Relaxed structures: TaIr2Cu

Films of TaIr2Cu with (100) faces were cut to different thicknesses. Each has the bulk's composition, and bare surfaces. Indices refer to the conventional cell of the ordered crystal (I4/mmm). On the tetragonal axes of the simpler crystal in which Cu and Ta aren't told apart, (100) is of the type {110}. The in-plane lattice was held at the bulk's, and all atoms relaxed.

The (100) surface of TaIr2Cu (I4/mmm), 4.0 Å film, relaxed in r2SCAN:
8
Lattice="4.0107 0 0 0 7.1849 0 0 0 14.9829" pbc="T T F"
Cu 2.005 0 6.376
Ir 0 1.96 6.489
Ir 0 5.225 6.489
Ta 2.005 3.592 6.804
Ta 0 0 8.179
Ir 2.005 1.632 8.494
Ir 2.005 5.553 8.494
Cu 0 3.592 8.607

The (100) surface of TaIr2Cu (I4/mmm), 4.0 Å film, relaxed in PBEsol:
8
Lattice="3.9662 0 0 0 7.2504 0 0 0 14.9829" pbc="T T F"
Cu 1.983 0 6.398
Ir 0 1.958 6.511
Ir 0 5.292 6.511
Ta 1.983 3.625 6.791
Ta 0 0 8.192
Ir 1.983 1.667 8.472
Ir 1.983 5.583 8.472
Cu 0 3.625 8.584

The (100) surface of TaIr2Cu (I4/mmm), 5.9 Å film, relaxed in r2SCAN:
12
Lattice="4.0107 0 0 0 7.1849 0 0 0 16.9658" pbc="T T F"
Cu 2.005 0 6.374
Ir 0 1.799 6.556
Ta 2.005 3.592 6.607
Ir 0 5.386 6.556
Ta 0 0 8.483
Ir 2.005 1.802 8.483
Cu 0 3.592 8.483
Ir 2.005 5.382 8.483
Ir 0 1.799 10.41
Ta 2.005 3.592 10.359
Ir 0 5.386 10.41
Cu 2.005 0 10.592

The (100) surface of TaIr2Cu (I4/mmm), 5.9 Å film, relaxed in PBEsol:
12
Lattice="3.9662 0 0 0 7.2504 0 0 0 16.9658" pbc="T T F"
Cu 1.983 0 6.433
Ir 0 1.814 6.578
Ta 1.983 3.625 6.604
Ir 0 5.437 6.578
Ta 0 0 8.483
Ir 1.983 1.841 8.483
Cu 0 3.625 8.483
Ir 1.983 5.409 8.483
Ir 0 1.814 10.387
Ta 1.983 3.625 10.362
Ir 0 5.437 10.387
Cu 1.983 0 10.532

The (100) surface of TaIr2Cu (I4/mmm), 7.9 Å film, relaxed in r2SCAN:
16
Lattice="4.0107 0 0 0 7.1849 0 0 0 18.9486" pbc="T T F"
Cu 2.005 0 6.402
Ir 0 1.798 6.541
Ir 0 5.387 6.541
Ta 2.005 3.592 6.606
Ta 0 0 8.455
Ir 2.005 1.8 8.486
Cu 0 3.592 8.462
Ir 2.005 5.385 8.486
Cu 2.005 0 10.487
Ir 0 1.792 10.463
Ta 2.005 3.592 10.493
Ir 0 5.393 10.463
Ta 0 0 12.342
Ir 2.005 1.794 12.408
Ir 2.005 5.391 12.408
Cu 0 3.592 12.546

The (100) surface of TaIr2Cu (I4/mmm), 7.9 Å film, relaxed in PBEsol:
16
Lattice="3.9662 0 0 0 7.2504 0 0 0 18.9486" pbc="T T F"
Cu 1.983 0 6.469
Ir 0 1.824 6.572
Ta 1.983 3.625 6.624
Ir 0 5.426 6.572
Ta 0 0 8.461
Ir 1.983 1.827 8.496
Cu 0 3.625 8.48
Ir 1.983 5.423 8.496
Cu 1.983 0 10.469
Ir 0 1.798 10.452
Ta 1.983 3.625 10.487
Ir 0 5.452 10.452
Ta 0 0 12.324
Ir 1.983 1.801 12.377
Ir 1.983 5.45 12.377
Cu 0 3.625 12.479
